Relaxed structures: AgTl3Te2

Films of AgTl3Te2 were cut with (010) or (100) faces. Each has the bulk's composition, and bare surfaces. The in-plane lattice was held at the bulk's, and all atoms relaxed.

AgTl3Te2 (P21/c), relaxed in PBEsol:
{"group": "P2_1/c", "cell": {"a": 10.981, "b": 7.428, "c": 9.693, "beta": 115.91}, "sites": [["Ag", "4e", 0.4053, 0.6687, 0.8234], ["Te", "4e", 0.1254, 0.7281, 0.6893], ["Te", "4e", 0.4582, 0.2223, 0.3514], ["Tl", "4e", 0.0887, 0.2132, 0.1685], ["Tl", "4e", 0.2658, 0.0093, 0.5354], ["Tl", "4e", 0.2893, 0.0093, 0.9861]]}

The (010) surface of AgTl3Te2 (P21/c), 11.1 Å film, relaxed in PBEsol:
36
Lattice="9.6933 0.0001 0 -4.7992 9.8769 0 0 0 23.8166" pbc="T T F"
Te -1.066 5.89 6.316
Tl -0.59 9.137 6.769
Tl 0.269 3.013 6.978
Te 7.074 1.284 7.178
Ag 7.175 3.954 7.601
Tl -3.59 7.397 8.007
Tl 4.296 2.6 8.211
Tl 1.769 7.173 8.281
Ag -1.025 5.911 9.157
Tl 1.115 0.824 9.911
Te 1.199 4.395 9.905
Te 5.908 4.841 9.934
Te -1.105 8.628 9.92
Tl 6.311 0.734 10.185
Te 3.718 8.514 10.692
Ag 3.41 5.715 11.046
Tl -1.422 2.963 11.511
Tl 3.99 2.594 11.717
Tl 0.904 7.283 12.1
Tl 6.316 6.914 12.306
Ag 1.484 4.162 12.77
Te 1.176 1.363 13.125
Tl -1.417 9.143 13.632
Te 5.999 1.249 13.897
Te -1.014 5.036 13.883
Te 3.695 5.482 13.911
Tl 3.779 9.053 13.905
Ag 5.919 3.966 14.66
Tl 3.125 2.704 15.535
Tl 0.598 7.277 15.605
Tl 8.484 2.48 15.809
Ag -2.281 5.923 16.216
Te -2.18 8.593 16.638
Tl 4.625 6.864 16.838
Tl 5.484 0.74 17.047
Te 5.96 3.987 17.501

The (100) surface of AgTl3Te2 (P21/c), 9.9 Å film, relaxed in PBEsol:
24
Lattice="7.4282 0 0 0 9.6933 0 0 0 21.125" pbc="T T F"
Tl 5.031 3.686 6.905
Tl 6.111 8.533 6.905
Te 1.925 3.568 6.961
Te 1.789 8.415 6.961
Tl 3.699 0.892 8.214
Tl 0.015 5.738 8.214
Tl 7.389 1.55 8.409
Tl 3.753 6.397 8.409
Ag 2.512 3.703 9.656
Ag 1.202 8.55 9.656
Te 5.423 3.593 10.151
Te 5.72 8.44 10.151
Te 2.006 1.206 10.974
Te 1.709 6.053 10.974
Ag 4.916 1.096 11.469
Ag 6.226 5.943 11.469
Tl 0.039 3.249 12.716
Tl 3.675 8.096 12.716
Tl 3.729 3.908 12.911
Tl 7.413 8.754 12.911
Tl 2.397 1.113 14.22
Te 5.503 1.231 14.164
Tl 1.317 5.96 14.22
Te 5.639 6.078 14.164
